Relaxed structures: Au2Ni3AgIn2

In Au2Ni3AgIn2, every Ni atom was replaced by Cu, Pd, Sn or Bi. Each began in the structure of Au2Ni3AgIn2, and the atoms and the lattice relaxed within its symmetry.

Au2Ni3AgIn2 (C222), relaxed in vdW-DF2 (VASP):
{"group": "C222", "cell": {"a": 5.769, "b": 8.477, "c": 5.813}, "sites": [["Ag", "2c", 0, 0.5, 0.5], ["Au", "2b", 0, 0.5, 0], ["Au", "2d", 0, 0, 0.5], ["In", "4k", 0.25, 0.25, 0.228], ["Ni", "2a", 0, 0, 0], ["Ni", "4k", 0.25, 0.25, 0.7446]]}

Au2Ni3AgIn2 (C222), relaxed in HSE06 (our DFT code):
{"group": "C222", "cell": {"a": 5.529, "b": 8.089, "c": 5.541}, "sites": [["Ag", "2c", 0, 0.5, 0.5], ["Au", "2b", 0, 0.5, 0], ["Au", "2d", 0, 0, 0.5], ["In", "4k", 0.25, 0.25, 0.2283], ["Ni", "2a", 0, 0, 0], ["Ni", "4k", 0.25, 0.25, 0.7419]]}

Au2Cu3AgIn2 (C222), relaxed in vdW-DF2 (VASP):
{"group": "C222", "cell": {"a": 5.941, "b": 8.544, "c": 5.997}, "sites": [["Ag", "2c", 0, 0.5, 0.5], ["Au", "2b", 0, 0.5, 0], ["Au", "2d", 0, 0, 0.5], ["Cu", "2a", 0, 0, 0], ["Cu", "4k", 0.25, 0.25, 0.754], ["In", "4k", 0.25, 0.25, 0.2389]]}

Au2Cu3AgIn2 (C222), relaxed in r2SCAN (our DFT code):
{"group": "C222", "cell": {"a": 5.672, "b": 8.011, "c": 5.688}, "sites": [["Ag", "2c", 0, 0.5, 0.5], ["Au", "2b", 0, 0.5, 0], ["Au", "2d", 0, 0, 0.5], ["Cu", "2a", 0, 0, 0], ["Cu", "4k", 0.25, 0.25, 0.7542], ["In", "4k", 0.25, 0.25, 0.2401]]}

Au2Cu3AgIn2 (C222), relaxed in HSE06 (our DFT code):
{"group": "C222", "cell": {"a": 5.686, "b": 8.126, "c": 5.704}, "sites": [["Ag", "2c", 0, 0.5, 0.5], ["Au", "2b", 0, 0.5, 0], ["Au", "2d", 0, 0, 0.5], ["Cu", "2a", 0, 0, 0], ["Cu", "4k", 0.25, 0.25, 0.7525], ["In", "4k", 0.25, 0.25, 0.2411]]}

Au2AgPd3In2 (C222), relaxed in vdW-DF2 (VASP):
{"group": "C222", "cell": {"a": 5.906, "b": 9.078, "c": 5.905}, "sites": [["Ag", "2c", 0, 0.5, 0.5], ["Au", "2b", 0, 0.5, 0], ["Au", "2d", 0, 0, 0.5], ["In", "4k", 0.25, 0.25, 0.2136], ["Pd", "2a", 0, 0, 0], ["Pd", "4k", 0.25, 0.25, 0.7113]]}

Au2AgPd3In2 (C222), relaxed in r2SCAN (our DFT code):
{"group": "C222", "cell": {"a": 5.7, "b": 8.389, "c": 5.706}, "sites": [["Ag", "2c", 0, 0.5, 0.5], ["Au", "2b", 0, 0.5, 0], ["Au", "2d", 0, 0, 0.5], ["In", "4k", 0.25, 0.25, 0.2275], ["Pd", "2a", 0, 0, 0], ["Pd", "4k", 0.25, 0.25, 0.7288]]}

Au2AgPd3In2 (C222), relaxed in HSE06 (our DFT code):
{"group": "C222", "cell": {"a": 5.702, "b": 8.424, "c": 5.712}, "sites": [["Ag", "2c", 0, 0.5, 0.5], ["Au", "2b", 0, 0.5, 0], ["Au", "2d", 0, 0, 0.5], ["In", "4k", 0.25, 0.25, 0.2246], ["Pd", "2a", 0, 0, 0], ["Pd", "4k", 0.25, 0.25, 0.7265]]}

Au2AgSn3In2 (started in P-4m2), unstable to distortion according to a learned potential, relaxed in r2SCAN (our DFT code):
{"group": "C222", "cell": {"a": 6.465, "b": 6.468, "c": 8.608}, "sites": [["Ag", "2c", 0, 0.5, 0.5], ["Au", "2b", 0, 0.5, 0], ["Au", "2d", 0, 0, 0.5], ["In", "4k", 0.25, 0.25, 0.7326], ["Sn", "2a", 0, 0, 0], ["Sn", "4k", 0.25, 0.25, 0.2678]]}

Au2AgSn3In2 (started in P-4m2), unstable to distortion according to a learned potential, relaxed in HSE06 (our DFT code):
{"group": "C222", "cell": {"a": 6.411, "b": 6.415, "c": 8.789}, "sites": [["Ag", "2c", 0, 0.5, 0.5], ["Au", "2b", 0, 0.5, 0], ["Au", "2d", 0, 0, 0.5], ["In", "4k", 0.25, 0.25, 0.2675], ["Sn", "2a", 0, 0, 0], ["Sn", "4k", 0.25, 0.25, 0.7308]]}

Au2AgBi3In2 (C222), unstable to distortion according to a learned potential, relaxed in HSE06 (our DFT code):
{"group": "C222", "cell": {"a": 6.572, "b": 6.771, "c": 8.757}, "sites": [["Ag", "2c", 0, 0.5, 0.5], ["Au", "2b", 0, 0.5, 0], ["Au", "2d", 0, 0, 0.5], ["Bi", "2a", 0, 0, 0], ["Bi", "4k", 0.25, 0.25, 0.7324], ["In", "4k", 0.25, 0.25, 0.2786]]}

Au2AgSn3In2 (C222), held on the lattice of Au2Ni3AgIn2, relaxed in PBEsol (our DFT code):
{"group": "C222", "cell": {"a": 5.506, "b": 7.949, "c": 5.527}, "sites": [["Ag", "2c", 0, 0.5, 0.5], ["Au", "2b", 0, 0.5, 0], ["Au", "2d", 0, 0, 0.5], ["In", "4k", 0.25, 0.25, 0.2516], ["Sn", "2a", 0, 0, 0], ["Sn", "4k", 0.25, 0.25, 0.7403]]}

Au2AgSn3In2 (C222), held on the lattice of Au2Ni3AgIn2, relaxed in vdW-DF2 (VASP):
{"group": "C222", "cell": {"a": 5.769, "b": 8.479, "c": 5.812}, "sites": [["Ag", "2c", 0, 0.5, 0.5], ["Au", "2b", 0, 0.5, 0], ["Au", "2d", 0, 0, 0.5], ["In", "4k", 0.25, 0.25, 0.2527], ["Sn", "2a", 0, 0, 0], ["Sn", "4k", 0.25, 0.25, 0.7417]]}

Au2AgSn3In2 (C222), held on the lattice of Au2Ni3AgIn2, relaxed in r2SCAN (our DFT code):
{"group": "C222", "cell": {"a": 5.544, "b": 7.985, "c": 5.573}, "sites": [["Ag", "2c", 0, 0.5, 0.5], ["Au", "2b", 0, 0.5, 0], ["Au", "2d", 0, 0, 0.5], ["In", "4k", 0.25, 0.25, 0.2521], ["Sn", "2a", 0, 0, 0], ["Sn", "4k", 0.25, 0.25, 0.7407]]}

Au2AgSn3In2 (C222), held on the lattice of Au2Ni3AgIn2, relaxed in HSE06 (our DFT code):
{"group": "C222", "cell": {"a": 5.528, "b": 8.091, "c": 5.542}, "sites": [["Ag", "2c", 0, 0.5, 0.5], ["Au", "2b", 0, 0.5, 0], ["Au", "2d", 0, 0, 0.5], ["In", "4k", 0.25, 0.25, 0.2518], ["Sn", "2a", 0, 0, 0], ["Sn", "4k", 0.25, 0.25, 0.7409]]}
